Tetragonal AuInTe2 from first principles

AuInTe2 was built from AuGaTe2 (I4/mcm; itself made from InGaTe2 by substitution) by replacing Ga by In.

Structure relaxed by PBE in the program VASP. Also run on that structure: rSCAN (GPAW). Relaxed separately: the machine-learned potential PET-MAD-S 1.6.

Computing times, on virtual CPUs of a shared server
Method | k-points | One run
PBE (VASP) | 8×8×8 | not given
rSCAN (GPAW) | 8×8×8 | 7 min on 8 CPUs
PET-MAD-S 1.6 | n/a | 1 s on 1 CPU
One run is the wall time to compute the 8-atom cell from scratch, at fixed geometry with those k-points, plus any analysis of its bands, orbitals and charges, which differs between methods.

A machine-learned potential finds that this structure, once disturbed, distorts and gains at least 307 meV per atom. The density of states is a broadened average over interpolated bands, and can be 20% or more from the value at the Fermi level itself.

Tetragonal, I4/mcm (No. 140), with a = 7.648 Å, c = 7.418 Å
In 4b (0, 1/2, 1/4)
Te 8h (0.206, 0.294, 0)
Au 4a (0, 0, 1/4)

Property | Method and value
Formation energy (eV/atom) | PBE gives 0.131, PET-MAD-S 1.6 gives 0.066
Volume per atom (Å³) | PBE gives 27.12, PET-MAD-S 1.6 gives 27.36
Density of states within 0.4 eV of E_F (states/eV per atom) | PBE gives 0.58, rSCAN gives 0.52

It has no band gap in PBE, and the states at the Fermi level are mainly Te p and Au d.

At 0 K, PET-MAD-S 1.6 finds it unstable, with imaginary vibration at the zone centre (down to 63i cm⁻¹). In PBE it is unstable against its elements.